CsKV2F8 (P4/nmm)

The starting structure is that of CsMnF4 (P4/n), with Mn replaced by V, and the Cs on one of its sites replaced by K.

VASP relaxed the atoms and the lattice in PBE+U, with PBE PAW potentials (F, K_sv, V_pv, Cs_sv), a 520 eV cutoff, Gaussian smearing of 0.05 eV, U = 3.25 eV on V d and 3×3×4 k-points along the computed cell's own vectors. r2SCAN was run once at that geometry, with no U, from the same starting spins. The spins are collinear and spin–orbit coupling is left out, so no moment has an orbital part. An atom's moment is the part within a sphere round it, so the atoms' moments needn't add up to the cell's. In a test, such moments on V to Ni lay typically 0.2 to 0.4 μB from measured ordered moments. In a test, a search of spin orders like the one below ended with antiparallel spins for three in four known antiferromagnets, and with parallel ones for seven in eight ferromagnets.

Computing times, on virtual CPUs of a shared Intel Xeon server
Method | k-points | Work | Runs | Total CPU time
PBE+U (VASP) | 3×3×4 | 1 cell of 24 atoms, relaxed | 6 | 3.9 h
r2SCAN (VASP) | 3×3×4 | 1 cell of 24 atoms, fixed geometry | 1 | 68 min
A total includes any relaxation, mostly from another method's geometry, and further runs for band edges, spin states, other properties or references, whose cells and meshes can differ.

The PBE+U formation energy is against the pure elements, each relaxed by the same method but with no U on V. It includes the fitted corrections of Wang et al. (2021) that the Materials Project uses: −0.462 eV for each F and −1.700 eV for each V. In a test on known compounds, such values lay typically 0.05 eV per atom from measured enthalpies, and over 0.18 in one case of ten. It doesn't show whether the crystal is stable against other compounds.

The crystal is tetragonal (P4/nmm). Its 24-atom cell in POSCAR format:
CsKV2F8
1.0
7.8667 0 0
0 7.8667 0
0 0 6.3625
F K V Cs
16 2 4 2
Direct
0.5 0.7448 0.9221
0.6995 0.8005 0.2874
0 0.2448 0.0779
0.8005 0.3005 0.7126
0.7552 0 0.9221
0.3005 0.1995 0.2874
0.6995 0.1995 0.2874
0 0.7552 0.0779
0.5 0.2552 0.9221
0.2448 0 0.9221
0.8005 0.6995 0.7126
0.1995 0.6995 0.7126
0.3005 0.8005 0.2874
0.7448 0.5 0.0779
0.2552 0.5 0.0779
0.1995 0.3005 0.7126
0.5 0 0.5267
0 0.5 0.4733
0.75 0.25 0
0.25 0.75 0
0.25 0.25 0
0.75 0.75 0
0.5 0.5 0.5
0 0 0.5

Spin moments in μB, in the same order of atoms:
PBE+U: 0.00 0.00 0.00 0.00 0.00 0.00 0.00 0.00 0.00 0.00 0.00 0.00 0.00 0.00 0.00 0.00 0.00 0.00 1.89 1.89 −1.89 −1.89 0.00 0.00
r2SCAN: 0.00 0.00 0.00 0.00 0.00 0.00 0.00 0.00 0.00 0.00 0.00 0.00 0.00 0.00 0.00 0.00 0.00 0.00 1.85 1.85 −1.85 −1.85 0.00 0.00

Property | Method and value
Net spin moment of the 24-atom cell | PBE+U gives 0.00 μB, r2SCAN gives 0.00 μB
Formation energy | PBE+U gives −3.229 eV/atom
Volume | PBE+U gives 16.41 Å³ per atom

In PBE+U the state given has antiparallel spins that cancel, and a gap at the computed k-points. Its spins started with sizes of 3 μB on V. The crystal was first relaxed from a start with parallel spins, and two other patterns of signs were then tried at that geometry. The lower lay 7 meV per atom of V below the first state, so it was relaxed in its turn and is the one given. The first had parallel spins, with a net moment of 8.00 μB for this cell. So small a difference leaves the true order open. The relaxation kept the symmetry of the atoms and their starting spins. Any distortions of under 0.02 Å were then averaged out. The crystal started in the space group P4/n and ended in P4/nmm. That change may belong to this one state at 0 K, and need not be seen in a sample.